Relaxed structures: CrPO4

The amount of Sn in CrPO4 was varied, by putting it in place of one P atom in cells of 36 and 24 atoms. In each cell the atoms and the lattice relaxed.

Sn substituting for P in CrPO4 (Cmcm), 16.7% Sn, spin-polarized, not the ground state, relaxed in r2SCAN (VASP):
{"group": "C2", "cell": {"a": 13.348, "b": 7.861, "c": 8.091, "beta": 116.06}, "sites": [["Cr", "4c", 0.0859, 0.093, 0.4132], ["Cr", "4c", 0.0886, 0.5766, 0.9277], ["Cr", "4c", 0.2451, 0.0789, 0.2381], ["O", "4c", 0.0676, 0.8254, 0.9297], ["O", "4c", 0.0792, 0.0567, 0.1568], ["O", "4c", 0.0826, 0.1187, 0.6644], ["O", "4c", 0.0838, 0.5496, 0.1733], ["O", "4c", 0.0871, 0.8647, 0.4128], ["O", "4c", 0.0976, 0.3366, 0.4075], ["O", "4c", 0.0984, 0.5891, 0.6978], ["O", "4c", 0.0994, 0.3315, 0.9077], ["O", "4c", 0.2359, 0.3283, 0.2703], ["O", "4c", 0.2389, 0.3333, 0.7691], ["O", "4c", 0.2434, 0.1056, 0.9856], ["O", "4c", 0.2449, 0.5604, 0.4969], ["P", "2a", 0, 0.9318, 0], ["P", "4c", 0.1657, 0.2316, 0.8309], ["P", "4c", 0.1675, 0.4368, 0.3373], ["Sn", "2b", 0, 0.7345, 0.5]]}

Sn substituting for P in CrPO4 (Cmcm), 16.7% Sn, spin-polarized, not the ground state, relaxed in PBEsol (VASP):
{"group": "C2", "cell": {"a": 13.28, "b": 7.868, "c": 8.055, "beta": 115.95}, "sites": [["Cr", "4c", 0.0856, 0.0922, 0.4134], ["Cr", "4c", 0.0882, 0.5768, 0.9265], ["Cr", "4c", 0.2456, 0.0793, 0.239], ["O", "4c", 0.0685, 0.8233, 0.9288], ["O", "4c", 0.0797, 0.0572, 0.1575], ["O", "4c", 0.0822, 0.1183, 0.6636], ["O", "4c", 0.0832, 0.5499, 0.1718], ["O", "4c", 0.0878, 0.8662, 0.4119], ["O", "4c", 0.0965, 0.3353, 0.4083], ["O", "4c", 0.0984, 0.5874, 0.6978], ["O", "4c", 0.0985, 0.3333, 0.9088], ["O", "4c", 0.2367, 0.3265, 0.2691], ["O", "4c", 0.2399, 0.3353, 0.7684], ["O", "4c", 0.2442, 0.1058, 0.9872], ["O", "4c", 0.2453, 0.5612, 0.4977], ["P", "2a", 0, 0.9303, 0], ["P", "4c", 0.1659, 0.2331, 0.8311], ["P", "4c", 0.1675, 0.4353, 0.3373], ["Sn", "2b", 0, 0.7368, 0.5]]}

Sn substituting for P in CrPO4 (Cmcm), 25% Sn, spin-polarized, not the ground state, relaxed in r2SCAN (VASP):
{"group": "Imm2", "cell": {"a": 5.292, "b": 12.222, "c": 7.975}, "sites": [["Cr", "4d", 0, 0.1294, 0.989], ["Cr", "4d", 0, 0.3762, 0.0133], ["O", "4c", 0.2253, 0.5, 0.0031], ["O", "4c", 0.2467, 0.5, 0.4674], ["O", "4d", 0, 0.1307, 0.215], ["O", "4d", 0, 0.1494, 0.7487], ["O", "4d", 0, 0.3557, 0.7591], ["O", "4d", 0, 0.3943, 0.2551], ["O", "8e", 0.237, 0.2507, 0.5265], ["P", "2b", 0, 0.5, 0.3528], ["P", "4d", 0, 0.2541, 0.648], ["Sn", "2a", 0, 0, 0.3436]]}

Sn substituting for P in CrPO4 (Cmcm), 25% Sn, spin-polarized, not the ground state, relaxed in PBEsol (VASP):
{"group": "Imm2", "cell": {"a": 5.277, "b": 12.151, "c": 7.973}, "sites": [["Cr", "4d", 0, 0.1292, 0.99], ["Cr", "4d", 0, 0.3764, 0.0126], ["O", "4c", 0.2242, 0.5, 0.0043], ["O", "4c", 0.2483, 0.5, 0.4673], ["O", "4d", 0, 0.1316, 0.2133], ["O", "4d", 0, 0.1479, 0.7502], ["O", "4d", 0, 0.357, 0.7616], ["O", "4d", 0, 0.3928, 0.2528], ["O", "8e", 0.2382, 0.2508, 0.5258], ["P", "2b", 0, 0.5, 0.3512], ["P", "4d", 0, 0.2543, 0.6497], ["Sn", "2a", 0, 0, 0.3421]]}
